Orthorhombic ZnTaPt2 from first principles

This crystal was built from MgTaPt2 (Pmm2) by replacing Mg by Zn.

Structure relaxed by r2SCAN in our DFT code. Relaxed separately: PBEsol (our DFT code).

Computing times, on virtual CPUs of a shared AMD EPYC server
Method | k-points | One run
r2SCAN (our DFT code) | 14×8×8 | 77 s on 1 CPU
PBEsol (our DFT code) | 14×8×8 | 50 s on 1 CPU
MS2 (GPAW) | 14×8×8 | not given
r2SCAN-L (VASP) | 14×8×8 | not given
HSE06 (our DFT code) | 11×7×7 | 88 s on 4 CPUs
HISS+SOC (our DFT code) | 11×7×7 | 3.1 min on 12 CPUs
One run is the wall time to compute the 4-atom cell from scratch, at fixed geometry with those k-points, plus any analysis of its bands, orbitals and charges, which differs between methods.

The plasma energy is the unscreened one, from the bands' slopes on the Fermi surface, which was sampled on a fine grid of its own, and not on the k-mesh. It is not the plasmon's energy, which is shifted by transitions between bands. Among metals that have been measured, Drude fits to optical data mostly come within 10% of such values for simple and noble metals. They are up to about 40% lower for transition metals and their compounds, and lower still for strongly correlated ones. The mean over directions is a root mean square. Spin-orbit coupling can matter with Pt and Ta: in tests on metals with 5d elements, it lowered the plasma energy by 5% typically and 17% at most. The resistivity is only the part that phonons cause in a perfect, ordered crystal, by the Boltzmann equation with harmonic phonons and no thermal expansion. In tests, half of 74 compounds measured 1.1 to 2 times r2SCAN's value, or 1.2 to 2.1 times PBEsol's, in part from their defects. A quarter measured more, carbides often several times as much, and a few about a third less than was computed. Spin-orbit coupling is left out, and can matter with Pt or Ta: in tests with Ta, W, Re, Ir and Pt, leaving it out put the resistivity 4 to 36% low. The mean over directions is the inverse of the mean conductivity, and is near a polycrystal's value.

data_ZnTaPt2
_symmetry_space_group_name_H-M 'Pmm2'
_symmetry_Int_Tables_number 25
_cell_length_a 2.774
_cell_length_b 4.618
_cell_length_c 4.842
_cell_angle_alpha 90
_cell_angle_beta 90
_cell_angle_gamma 90
loop_
_atom_site_label
_atom_site_fract_x
_atom_site_fract_y
_atom_site_fract_z
Zn1 0 0 0.0137
Ta1 0 0.5 0.3963
Pt1 0.5 0 0.5313
Pt2 0.5 0.5 0.9098

Property | r2SCAN | PBEsol
Formation energy (eV/atom) | −0.572 | −0.530
Volume per atom (Å³) | 15.51 | 15.26
Resistivity from phonons at 300 K (mean over directions), in μΩ cm | 30.6 | 28.8
Drude plasma energy (mean over directions), in eV | 5.35 | 5.08

It has no band gap in r2SCAN, and the states at the Fermi level are mainly Ta d and Pt d. It has none in HSE06 or HISS+SOC either.

At 0 K, r2SCAN finds no imaginary vibration in a supercell of 180 atoms.